Monoclinic GaAl4BAs6 from first principles

This crystal was built from GaAl5As6 (Cm; itself made from AlAs by substitution) by replacing 20% of the Al by B in an ordered pattern.

Method
Structure relaxed by PBE in the program GPAW. Also run on that structure: the hybrid HSE06@PBE (GPAW). Relaxed separately: the machine-learned potential PET-OMat-S.

Computing times, on virtual CPUs of a shared server
Method | k-points | One run
PBE (GPAW) | 6×6×3 | 2.8 min on 2 CPUs
HSE06@PBE (GPAW) | 4×4×2 | 4.3 min on 2 CPUs
PET-OMat-S | n/a | under 1 s on 1 CPU
One run is the wall time to compute the 12-atom cell from scratch, at fixed geometry with those k-points, plus any analysis of its bands, orbitals and charges, which differs between methods.

Structure
data_GaAl4BAs6
_symmetry_space_group_name_H-M 'Cm'
_symmetry_Int_Tables_number 8
_cell_length_a 14.747
_cell_length_b 3.94
_cell_length_c 9.417
_cell_angle_alpha 90
_cell_angle_beta 105.76
_cell_angle_gamma 90
loop_
_atom_site_label
_atom_site_fract_x
_atom_site_fract_y
_atom_site_fract_z
B1 0.4499 0 0.8928
Al1 0.0502 0 0.6199
Al2 0.7815 0 0.5623
Al3 0.3898 0 0.2695
Al4 0.7253 0 0.9395
Ga1 0.1076 0 0.2146
As1 0.5586 0 0.7794
As2 0.1776 0 0.4926
As3 0.9024 0 0.4258
As4 0.5064 0 0.1247
As5 0.2363 0 0.0939
As6 0.8664 0 0.8331

Al has 4 As at 2.41 to 2.54 Å; Ga has 4 As at 2.46 to 2.54 Å; B has 4 As at 2.12 to 2.31 Å.

Properties
Property | Method and value
Band gap (eV) | PBE gives 0.27, HSE06@PBE gives 0.88
Formation energy (eV/atom) | PBE gives −0.280, PET-OMat-S gives −0.283
Volume per atom (Å³) | PBE gives 21.94, PET-OMat-S gives 21.88
Bulk modulus (GPa) | PET-OMat-S gives 72

The PBE gap is so narrow that the bands may be crossed or inverted.

Stability
At 0 K, PET-OMat-S finds no imaginary vibration in a supercell of 24 atoms. Its PBE energy of mixing from GaAl5As6 and GaB5As6 in the Cm structure is +71 meV/atom.